Relaxed structures: AuAl2

In AuAl2, one Au atom in 16 was replaced by Sc, Hf or Re. All runs used one cell of 48 atoms, in which the atoms and the lattice relaxed.

Sc substituting for Au in AuAl2 (Fm-3m), 1 in 16, relaxed in r2SCAN:
{"group": "R3m", "cell": {"a": 17.166, "c": 10.214}, "sites": [["Al", "3a", 0, 0, 0.2361], ["Al", "3a", 0, 0, 0.5276], ["Al", "9b", 0.0012, 0.5006, 0.2644], ["Al", "9b", 0.0862, 0.1723, 0.421], ["Al", "9b", 0.0886, 0.1773, 0.9339], ["Al", "9b", 0.1549, 0.0774, 0.0739], ["Al", "9b", 0.1682, 0.3365, 0.0885], ["Al", "9b", 0.1732, 0.0866, 0.5979], ["Al", "18c", 0.0001, 0.2494, 0.2627], ["Al", "18c", 0.0841, 0.417, 0.4235], ["Au", "9b", 0.0815, 0.1629, 0.6782], ["Au", "9b", 0.1628, 0.0814, 0.3369], ["Au", "9b", 0.1667, 0.3334, 0.3427], ["Au", "18c", 0.0819, 0.4146, 0.6781], ["Sc", "3a", 0, 0, 0.835]]}

Sc substituting for Au in AuAl2 (Fm-3m), 1 in 16, relaxed in PBEsol:
{"group": "R3m", "cell": {"a": 17.155, "c": 10.184}, "sites": [["Al", "3a", 0, 0, 0.2338], ["Al", "3a", 0, 0, 0.5291], ["Al", "9b", 0.0014, 0.5007, 0.265], ["Al", "9b", 0.0861, 0.1722, 0.4207], ["Al", "9b", 0.0882, 0.1765, 0.9341], ["Al", "9b", 0.1544, 0.0772, 0.0729], ["Al", "9b", 0.1682, 0.3365, 0.0882], ["Al", "9b", 0.1734, 0.0867, 0.598], ["Al", "18c", 0, 0.2492, 0.263], ["Al", "18c", 0.0842, 0.4171, 0.4235], ["Au", "9b", 0.0813, 0.1626, 0.6783], ["Au", "9b", 0.1624, 0.0812, 0.3366], ["Au", "9b", 0.1667, 0.3334, 0.3428], ["Au", "18c", 0.082, 0.4146, 0.6783], ["Sc", "3a", 0, 0, 0.8344]]}

Sc substituting for Au in AuAl2 (Fm-3m), 1 in 16, relaxed in r2SCAN+SOC:
{"group": "R3m", "cell": {"a": 17.113, "c": 10.205}, "sites": [["Al", "3a", 0, 0, 0.2358], ["Al", "3a", 0, 0, 0.5266], ["Al", "9b", 0.0011, 0.5006, 0.2639], ["Al", "9b", 0.0863, 0.1725, 0.4215], ["Al", "9b", 0.0888, 0.1776, 0.9333], ["Al", "9b", 0.1561, 0.078, 0.0753], ["Al", "9b", 0.1683, 0.3365, 0.089], ["Al", "9b", 0.1731, 0.0865, 0.598], ["Al", "18c", 0.0839, 0.4169, 0.4241], ["Al", "18c", 0.084, 0.4173, 0.9285], ["Au", "9b", 0.0816, 0.1632, 0.6781], ["Au", "9b", 0.1626, 0.0813, 0.3374], ["Au", "9b", 0.1668, 0.3335, 0.3425], ["Au", "18c", 0.0819, 0.4147, 0.678], ["Sc", "3a", 0, 0, 0.8335]]}

Sc substituting for Au in AuAl2 (Fm-3m), 1 in 16, relaxed in HSE06:
{"group": "R3m", "cell": {"a": 17.191, "c": 10.214}, "sites": [["Al", "3a", 0, 0, 0.2351], ["Al", "3a", 0, 0, 0.5292], ["Al", "9b", 0.0013, 0.5007, 0.2647], ["Al", "9b", 0.0863, 0.1725, 0.4208], ["Al", "9b", 0.0887, 0.1773, 0.9342], ["Al", "9b", 0.1543, 0.0772, 0.0729], ["Al", "9b", 0.1683, 0.3366, 0.0881], ["Al", "9b", 0.1736, 0.0868, 0.598], ["Al", "18c", 0.0002, 0.2494, 0.2632], ["Al", "18c", 0.0842, 0.417, 0.4232], ["Au", "9b", 0.0813, 0.1625, 0.6782], ["Au", "9b", 0.1624, 0.0812, 0.3363], ["Au", "9b", 0.1668, 0.3335, 0.3426], ["Au", "18c", 0.082, 0.4146, 0.6783], ["Sc", "3a", 0, 0, 0.8354]]}

Hf substituting for Au in AuAl2 (Fm-3m), 1 in 16, relaxed in r2SCAN:
{"group": "I4mm", "cell": {"a": 12.232, "c": 11.695}, "sites": [["Al", "8c", 0.1177, 0.1177, 0.1071], ["Al", "8c", 0.119, 0.119, 0.6381], ["Al", "8c", 0.1211, 0.1211, 0.3667], ["Al", "8c", 0.1542, 0.1542, 0.8777], ["Al", "16e", 0.1168, 0.3704, 0.3791], ["Al", "16e", 0.1224, 0.371, 0.6312], ["Au", "2a", 0, 0, 0.5007], ["Au", "4b", 0, 0.5, 0.0068], ["Au", "8c", 0.235, 0.235, 0.5085], ["Au", "8d", 0, 0.2466, 0.2421], ["Au", "8d", 0, 0.2481, 0.7656], ["Hf", "2a", 0, 0, 0.9114]]}

Hf substituting for Au in AuAl2 (Fm-3m), 1 in 16, relaxed in PBEsol:
{"group": "I4mm", "cell": {"a": 12.216, "c": 11.669}, "sites": [["Al", "8c", 0.1173, 0.1173, 0.1057], ["Al", "8c", 0.1183, 0.1183, 0.6389], ["Al", "8c", 0.1211, 0.1211, 0.3661], ["Al", "8c", 0.1545, 0.1545, 0.8779], ["Al", "16e", 0.1166, 0.37, 0.3795], ["Al", "16e", 0.1224, 0.3707, 0.6316], ["Au", "2a", 0, 0, 0.4998], ["Au", "4b", 0, 0.5, 0.0073], ["Au", "8c", 0.2344, 0.2344, 0.5091], ["Au", "8d", 0, 0.2463, 0.2412], ["Au", "8d", 0, 0.2483, 0.7665], ["Hf", "2a", 0, 0, 0.9085]]}

Hf substituting for Au in AuAl2 (Fm-3m), 1 in 16, relaxed in r2SCAN+SOC:
{"group": "I4mm", "cell": {"a": 12.195, "c": 11.683}, "sites": [["Al", "8c", 0.1181, 0.1181, 0.1074], ["Al", "8c", 0.1192, 0.1192, 0.6372], ["Al", "8c", 0.1212, 0.1212, 0.3674], ["Al", "8c", 0.154, 0.154, 0.8771], ["Al", "16e", 0.117, 0.3706, 0.3794], ["Al", "16e", 0.1227, 0.3708, 0.6313], ["Au", "2a", 0, 0, 0.5007], ["Au", "4b", 0, 0.5, 0.0071], ["Au", "8c", 0.2356, 0.2356, 0.5082], ["Au", "8d", 0, 0.2467, 0.2426], ["Au", "8d", 0, 0.2481, 0.7653], ["Hf", "2a", 0, 0, 0.9118]]}

Hf substituting for Au in AuAl2 (Fm-3m), 1 in 16, relaxed in HSE06:
{"group": "I4mm", "cell": {"a": 12.248, "c": 11.692}, "sites": [["Al", "8c", 0.1178, 0.1178, 0.1062], ["Al", "8c", 0.1184, 0.1184, 0.6402], ["Al", "8c", 0.1209, 0.1209, 0.3642], ["Al", "8c", 0.1555, 0.1555, 0.8791], ["Al", "16e", 0.1163, 0.3699, 0.3791], ["Al", "16e", 0.1219, 0.3702, 0.6317], ["Au", "2a", 0, 0, 0.4995], ["Au", "4b", 0, 0.5, 0.0072], ["Au", "8c", 0.2331, 0.2331, 0.5087], ["Au", "8d", 0, 0.2468, 0.2405], ["Au", "8d", 0, 0.2478, 0.7677], ["Hf", "2a", 0, 0, 0.9053]]}

Re substituting for Au in AuAl2 (Fm-3m), 1 in 16, relaxed in r2SCAN:
{"group": "Im-3m", "cell": {"a": 12.029}, "sites": [["Al", "16f", 0.1211, 0.1211, 0.1211], ["Al", "48k", 0.1249, 0.1249, 0.3738], ["Au", "6b", 0, 0, 0.5], ["Au", "24h", 0, 0.2514, 0.2514], ["Re", "2a", 0, 0, 0]]}

Re substituting for Au in AuAl2 (Fm-3m), 1 in 16, relaxed in PBEsol:
{"group": "Im-3m", "cell": {"a": 12.013}, "sites": [["Al", "16f", 0.1212, 0.1212, 0.1212], ["Al", "48k", 0.1249, 0.1249, 0.3737], ["Au", "6b", 0, 0, 0.5], ["Au", "24h", 0, 0.2514, 0.2514], ["Re", "2a", 0, 0, 0]]}

Re substituting for Au in AuAl2 (Fm-3m), 1 in 16, relaxed in r2SCAN+SOC:
{"group": "Im-3m", "cell": {"a": 12.0}, "sites": [["Al", "16f", 0.1214, 0.1214, 0.1214], ["Al", "48k", 0.1251, 0.1251, 0.3738], ["Au", "6b", 0, 0, 0.5], ["Au", "24h", 0, 0.2514, 0.2514], ["Re", "2a", 0, 0, 0]]}

Re substituting for Au in AuAl2 (Fm-3m), 1 in 16, relaxed in HSE06:
{"group": "Im-3m", "cell": {"a": 12.044}, "sites": [["Al", "16f", 0.1206, 0.1206, 0.1206], ["Al", "48k", 0.1248, 0.1248, 0.3734], ["Au", "6b", 0, 0, 0.5], ["Au", "24h", 0, 0.2516, 0.2516], ["Re", "2a", 0, 0, 0]]}
